Tetragonal ZrTiCo2 from first principles

ZrTiCo2 was built from ZrTiCo2 (Fm-3m) by rearranging the Ti and Zr atoms into a pattern of space group P42/mmc.

Method
We optimised the atoms and lattice with plane-wave r2SCAN in VASP, keeping the symmetry. We then ran BEEF-vdW (VASP) on the result. For comparison we relaxed it with PBEsol (VASP) and the machine-learned potential PET-OMat-S.

Computing times, on virtual CPUs of a shared Intel Xeon server
Method | k-points | One run
r2SCAN (VASP) | 6×6×6 | not given
r2SCAN (GPAW) | 6×6×6 | 22 min on 8 CPUs
PBEsol (VASP) | 6×6×6 | not given
BEEF-vdW (VASP) | 6×6×6 | not given
PET-OMat-S | n/a | under 1 s on 1 CPU
PBEsol+DMFT (w2dynamics) | 6×6×6 | not given
One run is the wall time to compute the 16-atom cell from scratch, at fixed geometry with those k-points, plus any analysis of its bands, orbitals and charges, which differs between methods. DMFT's k-points and times are for primitive cells, which can have fewer atoms, and one run covers its bands and all the iterations of its loop.

r2SCAN tends to overstate a metal's moments. BEEF-vdW is a GGA with nonlocal correlation for dispersion forces, fitted with surface chemistry in mind. The density of states is a broadened average over interpolated bands, and can be 20% or more from the value at the Fermi level itself. The spins were started parallel, and another order may lie lower.

Properties
Property | r2SCAN | PBEsol | PET-OMat-S | BEEF-vdW
Formation energy (eV/atom) | −0.352 | −0.327 | −0.318 | n/a
Spin moment per atom (μB) | 0.48 | 0.22 | n/a | 0.47
Volume per atom (Å³) | 14.93 | 14.02 | 14.76 | n/a
Bulk modulus (GPa) | n/a | n/a | 129 | n/a
Density of states within 0.4 eV of E_F (states/eV per atom) | 0.62 | 1.16 | n/a | 1.04

It has no band gap in r2SCAN, and the states at the Fermi level are mainly Ti d, Co d and Zr d. OFR2 in the program VASP has no result, as it failed a test of convergence. Dynamical mean-field theory (PBEsol+DMFT in w2dynamics; U = 7.3 eV and J = 0.88 eV on Co d; U = 3.7 eV and J = 0.57 eV on Ti d) describes the paramagnet at 600 K. Such results depend on U and J. The paramagnet is a metal whose quasiparticles are damped, so its mass enhancement is rough. It has a mass enhancement of 1.8 and no large unscreened d moment.

Stability
At 0 K, PET-OMat-S finds no imaginary vibration at the zone centre.

Structure
The crystal is tetragonal, P42/mmc (No. 131), with a = 6.215 Å, c = 6.183 Å. Its sites are Ti 2c (0, 1/2, 0), 2b (1/2, 1/2, 0); Zr 2a (0, 0, 0), 2d (1/2, 0, 0); Co 8n (0.261, 0.261, 1/4).